Relaxed structures: CdAl2SnO6

One point defect at a time was put into CdAl2SnO6: Cd vacancy; Sn vacancy. The perfect cell has 40 atoms. Its lattice was held, and the atoms relaxed.

CdAl2SnO6 (R3), relaxed in r2SCAN+D3(BJ):
{"group": "R3", "cell": {"a": 5.127, "c": 13.38}, "sites": [["Al", "3a", 0, 0, 0.2825], ["Al", "3a", 0, 0, 0.7845], ["Cd", "3a", 0, 0, 0.0162], ["O", "9b", 0.0035, 0.6246, 0.5426], ["O", "9b", 0.0144, 0.4214, 0.0472], ["Sn", "3a", 0, 0, 0.4936]]}

A neutral Cd vacancy in CdAl2SnO6 (R3), 40-atom cell, spin-polarized, relaxed in r2SCAN:
{"group": "R3", "cell": {"a": 10.283, "c": 13.444}, "sites": [["Al", "3a", 0, 0, 0.2041], ["Al", "3a", 0, 0, 0.7181], ["Al", "9b", 0.0075, 0.5018, 0.7186], ["Al", "9b", 0.1665, 0.3338, 0.5486], ["Cd", "9b", 0.0015, 0.5003, 0.9845], ["O", "9b", 0.0013, 0.6872, 0.4573], ["O", "9b", 0.0015, 0.1897, 0.4573], ["O", "9b", 0.006, 0.2947, 0.9534], ["O", "9b", 0.0089, 0.7908, 0.953], ["O", "9b", 0.0208, 0.1671, 0.1273], ["O", "9b", 0.0361, 0.8768, 0.6189], ["O", "9b", 0.1703, 0.0252, 0.7897], ["O", "9b", 0.1746, 0.1295, 0.2868], ["Sn", "3a", 0, 0, 0.5058], ["Sn", "9b", 0.002, 0.4987, 0.5058]]}

A neutral Cd vacancy in CdAl2SnO6 (R3), 40-atom cell, spin-polarized, relaxed in PBEsol:
{"group": "R3", "cell": {"a": 10.291, "c": 13.451}, "sites": [["Al", "3a", 0, 0, 0.2053], ["Al", "3a", 0, 0, 0.7175], ["Al", "9b", 0.0085, 0.5028, 0.7177], ["Al", "9b", 0.1668, 0.8321, 0.5491], ["Cd", "9b", 0.0025, 0.5013, 0.9855], ["O", "9b", 0.0016, 0.6883, 0.4566], ["O", "9b", 0.0019, 0.1905, 0.4572], ["O", "9b", 0.0055, 0.2959, 0.9539], ["O", "9b", 0.0093, 0.7922, 0.9525], ["O", "9b", 0.0206, 0.1666, 0.1272], ["O", "9b", 0.0343, 0.8756, 0.619], ["O", "9b", 0.1708, 0.0257, 0.7893], ["O", "9b", 0.1731, 0.129, 0.287], ["Sn", "3a", 0, 0, 0.5046], ["Sn", "9b", 0.0021, 0.4993, 0.5061]]}

A neutral Cd vacancy in CdAl2SnO6 (R3), 40-atom cell, spin-polarized, relaxed in r2SCAN+D3(BJ):
{"group": "R3", "cell": {"a": 10.255, "c": 13.38}, "sites": [["Al", "3a", 0, 0, 0.2044], ["Al", "3a", 0, 0, 0.7181], ["Al", "9b", 0.0074, 0.5017, 0.7184], ["Al", "9b", 0.1665, 0.334, 0.5485], ["Cd", "9b", 0.0014, 0.5002, 0.9838], ["O", "9b", 0.0014, 0.6876, 0.4574], ["O", "9b", 0.0015, 0.19, 0.4574], ["O", "9b", 0.0059, 0.2945, 0.9536], ["O", "9b", 0.0087, 0.7912, 0.9533], ["O", "9b", 0.0211, 0.167, 0.1274], ["O", "9b", 0.0364, 0.8769, 0.6191], ["O", "9b", 0.1703, 0.0255, 0.7897], ["O", "9b", 0.1746, 0.1294, 0.287], ["Sn", "3a", 0, 0, 0.5054], ["Sn", "9b", 0.0021, 0.4988, 0.5054]]}

A neutral Sn vacancy in CdAl2SnO6 (R3), 40-atom cell, spin-polarized, relaxed in r2SCAN:
{"group": "R3", "cell": {"a": 10.283, "c": 13.444}, "sites": [["Al", "3a", 0, 0, 0.2195], ["Al", "3a", 0, 0, 0.7042], ["Al", "9b", 0.0021, 0.5026, 0.7173], ["Al", "9b", 0.0046, 0.5042, 0.2148], ["Cd", "3a", 0, 0, 0.9851], ["Cd", "9b", 0.1676, 0.336, 0.3136], ["O", "9b", 0.0064, 0.7964, 0.9523], ["O", "9b", 0.0079, 0.2945, 0.9534], ["O", "9b", 0.0094, 0.2177, 0.4559], ["O", "9b", 0.0198, 0.1621, 0.125], ["O", "9b", 0.0231, 0.6684, 0.1259], ["O", "9b", 0.0422, 0.8769, 0.6242], ["O", "9b", 0.168, 0.0229, 0.7899], ["O", "9b", 0.1754, 0.1309, 0.288], ["Sn", "9b", 0.1662, 0.3334, 0.8399]]}

A neutral Sn vacancy in CdAl2SnO6 (R3), 40-atom cell, spin-polarized, relaxed in PBEsol:
{"group": "R3", "cell": {"a": 10.291, "c": 13.451}, "sites": [["Al", "3a", 0, 0, 0.2177], ["Al", "3a", 0, 0, 0.704], ["Al", "9b", 0.0085, 0.5063, 0.2133], ["Al", "9b", 0.1655, 0.3335, 0.0521], ["Cd", "3a", 0, 0, 0.9842], ["Cd", "9b", 0.0001, 0.4989, 0.9856], ["O", "9b", 0.0062, 0.2943, 0.9524], ["O", "9b", 0.0066, 0.7973, 0.9518], ["O", "9b", 0.0103, 0.2188, 0.4547], ["O", "9b", 0.0191, 0.1606, 0.124], ["O", "9b", 0.0236, 0.6684, 0.1255], ["O", "9b", 0.0376, 0.8727, 0.6254], ["O", "9b", 0.1645, 0.0219, 0.7896], ["O", "9b", 0.1755, 0.131, 0.2874], ["Sn", "9b", 0.0003, 0.4994, 0.5059]]}

A neutral Sn vacancy in CdAl2SnO6 (R3), 40-atom cell, spin-polarized, relaxed in r2SCAN+D3(BJ):
{"group": "R3", "cell": {"a": 10.255, "c": 13.38}, "sites": [["Al", "3a", 0, 0, 0.2195], ["Al", "3a", 0, 0, 0.7046], ["Al", "9b", 0.0016, 0.5025, 0.7174], ["Al", "9b", 0.0045, 0.5041, 0.2146], ["Cd", "3a", 0, 0, 0.9846], ["Cd", "9b", 0.1676, 0.336, 0.313], ["O", "9b", 0.0062, 0.7962, 0.9526], ["O", "9b", 0.0078, 0.2944, 0.9537], ["O", "9b", 0.009, 0.2168, 0.4561], ["O", "9b", 0.0203, 0.1623, 0.1251], ["O", "9b", 0.0231, 0.6681, 0.1259], ["O", "9b", 0.0425, 0.8772, 0.6242], ["O", "9b", 0.1681, 0.0233, 0.7899], ["O", "9b", 0.1753, 0.1308, 0.2882], ["Sn", "9b", 0.1661, 0.3335, 0.8395]]}
